Relaxed structures: HfTi3O8

The Ti and Hf atoms of HfTi3O8 were arranged in different patterns on the sites that they share. All patterns used one cell of 24 atoms with 8 of these sites, and the atoms and the lattice relaxed.

HfTi3O8 (P2/c), P2/c order with 50% unlike pairs, relaxed in PBEsol (Quantum ESPRESSO):
{"group": "P2/c", "cell": {"a": 5.402, "b": 10.825, "c": 5.613, "beta": 118.88}, "sites": [["Hf", "2f", 0.5, 0.1899, 0.25], ["O", "4g", 0.198, 0.0593, 0.1567], ["O", "4g", 0.2047, 0.439, 0.6629], ["O", "4g", 0.2866, 0.1894, 0.8234], ["O", "4g", 0.2922, 0.3193, 0.3487], ["Ti", "2e", 0, 0.0631, 0.75], ["Ti", "2e", 0, 0.4419, 0.25], ["Ti", "2f", 0.5, 0.3162, 0.75]]}

HfTi3O8 (P2/c), P2/c order with 25% unlike pairs, relaxed in PBEsol (Quantum ESPRESSO):
{"group": "P2/c", "cell": {"a": 5.39, "b": 10.812, "c": 5.607, "beta": 118.39}, "sites": [["Hf", "2e", 0, 0.0679, 0.75], ["O", "4g", 0.2039, 0.4399, 0.6568], ["O", "4g", 0.2166, 0.0687, 0.1713], ["O", "4g", 0.292, 0.3176, 0.3378], ["O", "4g", 0.3059, 0.1983, 0.8462], ["Ti", "2e", 0, 0.4381, 0.25], ["Ti", "2f", 0.5, 0.1963, 0.25], ["Ti", "2f", 0.5, 0.3208, 0.75]]}
